Relaxed structures: La3NiCu3

In La3NiCu3, one Cu atom in 12 (next to 2 Cu) was replaced by Fe, Ag or Pt. All runs used one cell of 28 atoms, in which the atoms and the lattice relaxed.

La3NiCu3 (P-1), relaxed in r2SCAN:
{"group": "P-1", "cell": {"a": 4.011, "b": 5.729, "c": 14.918, "alpha": 87.45, "beta": 82.33, "gamma": 69.52}, "sites": [["Cu", "2i", 0.0555, 0.3328, 0.5573], ["Cu", "2i", 0.3221, 0.1203, 0.2345], ["Cu", "2i", 0.4771, 0.1242, 0.9224], ["La", "2i", 0.0255, 0.7107, 0.2367], ["La", "2i", 0.1812, 0.7157, 0.9225], ["La", "2i", 0.32, 0.7654, 0.596], ["Ni", "2i", 0.3931, 0.8408, 0.3716]]}

La3NiCu3 (P-1), relaxed in PBEsol:
{"group": "P-1", "cell": {"a": 3.956, "b": 5.651, "c": 14.631, "alpha": 86.9, "beta": 82.25, "gamma": 69.52}, "sites": [["Cu", "2i", 0.387, 0.6702, 0.5567], ["Cu", "2i", 0.4017, 0.1184, 0.0775], ["Cu", "2i", 0.4463, 0.8737, 0.233], ["La", "2i", 0.0825, 0.2389, 0.5971], ["La", "2i", 0.1083, 0.7054, 0.0768], ["La", "2i", 0.2622, 0.7111, 0.7651], ["Ni", "2i", 0.2375, 0.1532, 0.3706]]}

Fe substituting for Cu (next to 2 Cu) in La3NiCu3 (P-1), 1 in 12, relaxed in r2SCAN (doubtful: the cells may differ in a second way, such as a distortion that only some of them made, so their differences needn't come from the stated change):
28
Lattice="-5.3645 1.9988 -0.0033 -0.0082 7.9721 -0.0085 -0.1271 -1.9775 -14.8644" pbc="T T T"
La -1.644 2.082 -13.881
La -1.571 5.934 -13.758
Cu -4.864 2.052 -13.721
Cu -4.712 5.957 -13.588
Cu -0.755 0.016 -11.413
Cu -0.748 3.982 -11.368
La -3.891 0.023 -11.329
La -3.915 3.988 -11.333
Ni -4.614 2.001 -9.37
Ni -4.599 5.985 -9.339
La -1.348 2.006 -8.863
La -1.356 5.98 -8.871
Cu -3.659 3.985 -8.283
Cu -3.668 7.989 -8.295
Cu -1.866 0 -6.589
Cu -1.88 4.002 -6.557
La -4.18 2.008 -6.025
La -4.197 5.984 -6.017
Ni -0.956 1.998 -5.519
Ni -0.923 5.992 -5.525
Cu -4.821 4.02 -3.521
Cu -4.782 7.966 -3.546
La -1.61 7.965 -3.539
La -1.637 4.018 -3.445
La -4.019 1.901 -1.169
Cu -0.802 1.99 -1.162
La -3.917 6.062 -1.186
Fe -0.062 6.018 -1.059

Fe substituting for Cu (next to 2 Cu) in La3NiCu3 (P-1), 1 in 12, relaxed in PBEsol (doubtful: the cells may differ in a second way, such as a distortion that only some of them made, so their differences needn't come from the stated change):
28
Lattice="-5.3086 1.9832 -0.0158 -0.0248 7.8652 -0.0122 -0.1538 -1.9436 -14.5357" pbc="T T T"
La -1.692 2.079 -13.606
La -1.616 5.865 -13.479
Cu -4.848 2.057 -13.446
Cu -4.702 5.88 -13.326
Cu -0.785 0.032 -11.181
La -3.855 0.033 -11.125
La -3.882 3.94 -11.118
Cu -0.782 3.914 -11.145
Ni -4.606 1.98 -9.184
Ni -4.593 5.911 -9.165
La -1.363 1.981 -8.677
La -1.379 5.906 -8.692
Cu -3.645 3.938 -8.105
Cu -3.665 7.891 -8.118
Cu -1.845 0.003 -6.445
Cu -1.866 3.951 -6.42
La -4.127 1.989 -5.876
La -4.153 5.907 -5.882
Ni -0.936 1.978 -5.376
Ni -0.904 5.915 -5.397
Cu -4.709 7.859 -3.462
Cu -4.758 3.991 -3.419
La -1.613 7.858 -3.425
La -1.638 3.982 -3.342
La -3.837 5.954 -1.162
La -3.977 1.875 -1.143
Cu -0.772 1.972 -1.137
Fe -0.275 6.024 -1.04

Fe substituting for Cu (next to 2 Cu) in La3NiCu3 (P-1), 1 in 12, relaxed in HSE06 (doubtful: the cells may differ in a second way, such as a distortion that only some of them made, so their differences needn't come from the stated change):
28
Lattice="-5.4127 1.9961 -0.0396 -0.0143 7.9455 -0.0184 -0.2202 -1.9528 -15.1301" pbc="T T T"
La -1.75 2.097 -14.15
Cu -4.965 2.08 -14.01
La -1.656 5.914 -14.047
Cu -4.827 5.931 -13.851
Cu -0.884 0.028 -11.612
Cu -0.892 3.97 -11.564
La -4.038 0.029 -11.524
La -4.062 3.99 -11.53
Ni -4.775 2.004 -9.578
Ni -4.767 5.977 -9.553
La -1.431 2.01 -9.026
La -1.44 5.974 -9.042
Cu -3.775 7.973 -8.466
Cu -3.762 3.986 -8.449
Cu -1.912 0.009 -6.735
Cu -1.932 4.005 -6.706
La -4.251 2.011 -6.172
La -4.268 5.981 -6.161
Ni -0.943 2.005 -5.619
Ni -0.919 5.986 -5.613
Cu -4.795 7.942 -3.651
La -1.603 7.95 -3.667
Cu -4.814 4.025 -3.641
La -1.644 4.015 -3.561
La -3.986 6.087 -1.258
La -4.085 1.831 -1.217
Cu -0.813 1.982 -1.204
Fe -0.071 6.051 -1.025

Fe substituting for Cu (next to 2 Cu) in La3NiCu3 (P-1), 1 in 12, relaxed in HSEsol (doubtful: the cells may differ in a second way, such as a distortion that only some of them made, so their differences needn't come from the stated change):
28
Lattice="-5.3293 1.9657 -0.0398 -0.0079 7.841 -0.0137 -0.224 -1.9355 -14.9344" pbc="T T T"
La -1.75 2.067 -13.97
La -1.64 5.824 -13.859
Cu -4.918 2.044 -13.831
Cu -4.759 5.84 -13.66
Cu -0.875 0.026 -11.476
La -3.975 0.024 -11.382
La -3.996 3.926 -11.381
Cu -0.877 3.911 -11.419
Ni -4.711 1.971 -9.459
Ni -4.697 5.89 -9.43
La -1.418 1.977 -8.912
La -1.426 5.888 -8.926
Cu -3.71 3.924 -8.332
Cu -3.722 7.863 -8.347
Cu -1.881 0.004 -6.652
Cu -1.897 3.943 -6.62
La -4.179 1.979 -6.084
La -4.195 5.893 -6.076
Ni -0.922 1.97 -5.538
Ni -0.899 5.901 -5.54
Cu -4.744 3.966 -3.575
Cu -4.711 7.835 -3.606
La -1.579 7.839 -3.603
La -1.622 3.961 -3.502
La -4.011 1.816 -1.203
Cu -0.788 1.958 -1.179
La -3.918 6.023 -1.24
Fe -0.036 5.931 -1.027

Ag substituting for Cu (next to 2 Cu) in La3NiCu3 (P-1), 1 in 12, relaxed in r2SCAN:
28
Lattice="-5.4169 2.0049 0.0176 -0.0027 8.0121 -0.0048 -0.0763 -1.9941 -14.8595" pbc="T T T"
Cu -4.765 1.991 -13.685
La -1.566 1.977 -13.616
Cu -4.788 6.036 -13.627
La -1.612 6.056 -13.626
La -3.922 0.011 -11.296
Cu -0.719 0.004 -11.338
La -3.912 4.005 -11.306
Cu -0.718 4.011 -11.347
Ni -4.6 2.008 -9.309
Ni -4.611 6.013 -9.311
La -1.314 2.005 -8.851
La -1.317 6.013 -8.853
Cu -3.653 4.013 -8.277
Cu -3.658 8.014 -8.275
Cu -1.844 0.011 -6.593
Cu -1.837 4.01 -6.601
La -4.187 2.015 -6.021
La -4.177 6.015 -6.013
Ni -0.894 6.017 -5.557
Ni -0.877 2.012 -5.548
La -1.576 3.988 -3.591
Cu -4.763 8.037 -3.555
La -1.597 8.046 -3.581
Cu -4.769 3.993 -3.482
Ag -0.787 6.043 -1.159
La -3.839 2.038 -1.14
Cu -0.688 1.97 -1.145
La -3.952 5.967 -1.148

Ag substituting for Cu (next to 2 Cu) in La3NiCu3 (P-1), 1 in 12, relaxed in PBEsol:
28
Lattice="-5.3319 1.9803 0.0045 -0.0024 7.9147 -0.0017 -0.1123 -1.9754 -14.5894" pbc="T T T"
Cu -4.776 1.963 -13.447
La -1.652 1.953 -13.388
Cu -4.779 5.954 -13.392
La -1.679 5.969 -13.384
Cu -0.756 0.002 -11.161
Cu -0.763 3.959 -11.163
La -3.883 0.007 -11.124
La -3.88 3.956 -11.135
Ni -4.578 1.981 -9.166
Ni -4.59 5.937 -9.167
La -1.336 1.979 -8.709
La -1.338 5.937 -8.708
Cu -3.631 3.962 -8.126
Cu -3.635 7.913 -8.123
Cu -1.812 0.009 -6.487
Cu -1.806 3.958 -6.491
La -4.11 1.987 -5.907
La -4.102 5.939 -5.895
Ni -0.843 1.985 -5.435
Ni -0.865 5.94 -5.44
La -1.566 3.938 -3.499
Cu -4.667 7.938 -3.473
La -1.579 7.944 -3.497
Cu -4.681 3.94 -3.403
Cu -0.644 1.935 -1.123
La -3.716 2.006 -1.114
La -3.847 5.901 -1.121
Ag -0.739 5.98 -1.136

Ag substituting for Cu (next to 2 Cu) in La3NiCu3 (P-1), 1 in 12, relaxed in HSE06:
28
Lattice="-5.4186 2.0145 -0.0073 -0.0024 8.0515 -0.006 -0.1448 -2.0018 -15.1255" pbc="T T T"
Cu -4.86 2.01 -13.937
La -1.682 2.002 -13.889
Cu -4.866 6.062 -13.893
La -1.704 6.073 -13.897
La -4.022 0.009 -11.479
Cu -0.83 0.006 -11.528
La -4.018 4.03 -11.488
Cu -0.831 4.033 -11.533
Ni -4.702 2.018 -9.498
Ni -4.708 6.043 -9.501
La -1.371 2.017 -9.008
La -1.373 6.044 -9.009
Cu -3.711 4.034 -8.429
Cu -3.714 8.056 -8.429
Cu -1.853 0.013 -6.728
Cu -1.848 4.029 -6.736
La -4.196 2.025 -6.154
La -4.188 6.046 -6.148
Ni -0.864 6.047 -5.659
Ni -0.846 2.024 -5.649
La -1.546 4.017 -3.69
Cu -4.721 8.073 -3.65
La -1.558 8.077 -3.683
Cu -4.73 4.017 -3.591
La -3.813 2.041 -1.174
Cu -0.682 1.977 -1.183
La -3.921 6.004 -1.18
Ag -0.762 6.073 -1.2

Ag substituting for Cu (next to 2 Cu) in La3NiCu3 (P-1), 1 in 12, relaxed in HSEsol:
28
Lattice="-5.3288 1.9917 -0.0111 -0.0026 7.9601 -0.0057 -0.1533 -1.9795 -14.8976" pbc="T T T"
Cu -4.83 1.987 -13.731
La -1.708 1.983 -13.69
Cu -4.828 5.992 -13.683
La -1.72 6.001 -13.692
Cu -0.82 0.008 -11.372
Cu -0.823 3.986 -11.373
La -3.959 0.009 -11.323
La -3.957 3.985 -11.334
Ni -4.635 1.995 -9.365
Ni -4.642 5.975 -9.367
La -1.362 1.994 -8.881
La -1.366 5.976 -8.883
Cu -3.662 3.988 -8.3
Cu -3.667 7.964 -8.299
Cu -1.819 0.014 -6.633
Cu -1.813 3.983 -6.641
La -4.121 2.002 -6.056
La -4.113 5.976 -6.049
Ni -0.83 2.001 -5.557
Ni -0.848 5.978 -5.569
La -1.528 3.972 -3.62
Cu -4.645 7.983 -3.587
La -1.537 7.984 -3.617
Cu -4.658 3.968 -3.522
Cu -0.631 1.942 -1.166
La -3.836 5.939 -1.158
Ag -0.723 6.015 -1.183
La -3.702 2.01 -1.149

Pt substituting for Cu (next to 2 Cu) in La3NiCu3 (P-1), 1 in 12, relaxed in r2SCAN:
28
Lattice="-5.4157 1.9981 0.0151 -0.0023 7.986 -0.0004 -0.086 -1.9957 -14.7892" pbc="T T T"
La -1.569 2.012 -13.675
La -1.575 5.971 -13.65
Cu -4.781 1.993 -13.649
Cu -4.729 5.994 -13.56
La -3.904 0.002 -11.267
Cu -0.709 -0.001 -11.317
La -3.916 3.988 -11.254
Cu -0.717 3.988 -11.305
Ni -4.605 1.995 -9.278
Ni -4.603 5.989 -9.275
La -1.31 1.994 -8.804
La -1.31 5.988 -8.806
Cu -3.647 3.991 -8.228
Cu -3.648 7.986 -8.231
Cu -1.839 0.006 -6.542
Cu -1.846 3.992 -6.534
La -4.176 2.002 -5.966
La -4.188 5.991 -5.974
Ni -0.884 2 -5.498
Ni -0.894 5.99 -5.51
Cu -4.792 4.005 -3.454
La -1.587 4.021 -3.478
Cu -4.731 7.986 -3.538
La -1.58 7.969 -3.495
La -3.979 1.973 -1.158
Cu -0.735 1.989 -1.144
La -3.944 6.019 -1.148
Pt -0.858 6.004 -1.104

Pt substituting for Cu (next to 2 Cu) in La3NiCu3 (P-1), 1 in 12, relaxed in PBEsol:
28
Lattice="-5.3372 1.9752 0.0032 -0.0021 7.8953 0.0019 -0.1183 -1.9773 -14.5177" pbc="T T T"
Cu -4.773 1.969 -13.403
La -1.63 1.982 -13.425
La -1.627 5.902 -13.401
Cu -4.723 5.919 -13.326
La -3.865 0.001 -11.088
Cu -0.745 -0.001 -11.13
La -3.877 3.943 -11.074
Cu -0.754 3.94 -11.118
Ni -4.584 1.971 -9.128
Ni -4.581 5.92 -9.126
La -1.329 1.971 -8.657
La -1.33 5.919 -8.658
Cu -3.626 3.944 -8.077
Cu -3.626 7.894 -8.079
Cu -1.813 0.003 -6.435
Cu -1.819 3.946 -6.427
La -4.111 1.976 -5.855
La -4.118 5.922 -5.86
Ni -0.858 1.975 -5.389
Ni -0.865 5.92 -5.398
Cu -4.707 3.954 -3.381
La -1.58 3.966 -3.403
Cu -4.661 7.895 -3.448
La -1.573 7.88 -3.416
La -3.871 1.953 -1.136
Cu -0.701 1.964 -1.12
La -3.852 5.946 -1.129
Pt -0.807 5.934 -1.091

Pt substituting for Cu (next to 2 Cu) in La3NiCu3 (P-1), 1 in 12, relaxed in HSE06:
28
Lattice="-5.4281 2.0028 -0.0178 -0.0035 8.002 -0.0033 -0.1746 -1.9943 -15.053" pbc="T T T"
La -1.676 2.037 -13.959
Cu -4.881 2.006 -13.909
La -1.672 5.978 -13.934
Cu -4.83 6.012 -13.839
La -4.021 0.004 -11.456
Cu -0.835 0.003 -11.504
Cu -0.846 4.004 -11.497
La -4.042 4.005 -11.44
Ni -4.73 2 -9.476
Ni -4.728 6.003 -9.477
La -1.382 2.002 -8.959
La -1.381 6.003 -8.962
Cu -3.723 4.001 -8.384
Cu -3.723 8.006 -8.39
Cu -1.866 0.004 -6.678
Cu -1.878 4.005 -6.668
La -4.206 2.006 -6.102
La -4.225 6.006 -6.115
Ni -0.87 2.006 -5.598
Ni -0.877 6.005 -5.602
Cu -4.77 4.018 -3.574
La -1.571 4.04 -3.576
Cu -4.713 7.996 -3.632
La -1.559 7.972 -3.599
La -3.983 1.972 -1.203
Cu -0.741 1.995 -1.187
La -3.932 6.035 -1.191
Pt -0.825 6.021 -1.127

Pt substituting for Cu (next to 2 Cu) in La3NiCu3 (P-1), 1 in 12, relaxed in HSEsol:
28
Lattice="-5.3557 1.9769 -0.0225 -0.0034 7.8984 -0.0025 -0.1862 -1.97 -14.8375" pbc="T T T"
La -1.682 2.003 -13.753
Cu -4.845 1.977 -13.713
La -1.68 5.905 -13.728
Cu -4.799 5.934 -13.643
La -3.971 0.004 -11.303
Cu -0.828 0.003 -11.35
La -3.992 3.953 -11.286
Cu -0.84 3.951 -11.342
Ni -4.678 1.974 -9.347
Ni -4.676 5.925 -9.348
La -1.375 1.976 -8.838
La -1.374 5.925 -8.84
Cu -3.684 3.949 -8.264
Cu -3.683 7.902 -8.27
Cu -1.843 0.004 -6.59
Cu -1.855 3.953 -6.58
La -4.152 1.979 -6.015
La -4.169 5.928 -6.027
Ni -0.859 1.98 -5.517
Ni -0.866 5.927 -5.519
Cu -4.663 7.894 -3.57
Cu -4.714 3.964 -3.516
La -1.56 3.982 -3.523
La -1.549 7.873 -3.546
La -3.909 1.951 -1.188
Cu -0.714 1.966 -1.167
La -3.87 5.952 -1.176
Pt -0.802 5.944 -1.115
